Relaxed structures: Ti3C2Ge

In Ti3C2Ge, one Ge atom in 8 was replaced by As or In. All runs used one cell of 48 atoms, in which the atoms and the lattice relaxed.

As substituting for Ge in Ti3C2Ge (P63/mmc), 1 in 8, relaxed in PBEsol (VASP):
{"group": "P-6m2", "cell": {"a": 6.133, "c": 17.677}, "sites": [["As", "1b", 0, 0, 0.5], ["C", "2h", "1/3", "2/3", 0.1788], ["C", "2i", "2/3", "1/3", 0.3225], ["C", "6n", 0.1664, 0.3328, 0.322], ["C", "6n", 0.3334, 0.1667, 0.1788], ["Ge", "1a", 0, 0, 0], ["Ge", "3j", 0.0001, 0.5, 0], ["Ge", "3k", 0.0035, 0.5018, 0.5], ["Ti", "2g", 0, 0, 0.2505], ["Ti", "2h", "1/3", "2/3", 0.383], ["Ti", "2i", "2/3", "1/3", 0.1176], ["Ti", "6n", 0.1667, 0.3334, 0.1176], ["Ti", "6n", 0.333, 0.1665, 0.3836], ["Ti", "6n", 0.5001, 0.0001, 0.2506]]}

In substituting for Ge in Ti3C2Ge (P63/mmc), 1 in 8, relaxed in PBEsol (VASP):
{"group": "P-6m2", "cell": {"a": 6.141, "c": 17.857}, "sites": [["C", "2h", "1/3", "2/3", 0.1766], ["C", "2i", "2/3", "1/3", 0.318], ["C", "6n", 0.1673, 0.3346, 0.3191], ["C", "6n", 0.3332, 0.1666, 0.1768], ["Ge", "1a", 0, 0, 0], ["Ge", "3j", 0.5003, 0.0005, 0], ["Ge", "3k", 0.5036, 0.0072, 0.5], ["In", "1b", 0, 0, 0.5], ["Ti", "2g", 0, 0, 0.2478], ["Ti", "2h", "1/3", "2/3", 0.3808], ["Ti", "2i", "2/3", "1/3", 0.1165], ["Ti", "6n", 0.0012, 0.5006, 0.2475], ["Ti", "6n", 0.1666, 0.3333, 0.1163], ["Ti", "6n", 0.3364, 0.1682, 0.378]]}

In substituting for Ge in Ti3C2Ge (P63/mmc), 1 in 8, relaxed in rSCAN (VASP):
{"group": "P-6m2", "cell": {"a": 6.184, "c": 17.935}, "sites": [["C", "2h", "1/3", "2/3", 0.1761], ["C", "2i", "2/3", "1/3", 0.3183], ["C", "6n", 0.1673, 0.3347, 0.3194], ["C", "6n", 0.3331, 0.1665, 0.1762], ["Ge", "1a", 0, 0, 0], ["Ge", "3j", 0.5003, 0.0006, 0], ["Ge", "3k", 0.504, 0.0081, 0.5], ["In", "1b", 0, 0, 0.5], ["Ti", "2g", 0, 0, 0.2477], ["Ti", "2h", "1/3", "2/3", 0.381], ["Ti", "2i", "2/3", "1/3", 0.1162], ["Ti", "6n", 0.0013, 0.5007, 0.2473], ["Ti", "6n", 0.1666, 0.3333, 0.1159], ["Ti", "6n", 0.3363, 0.1681, 0.3781]]}
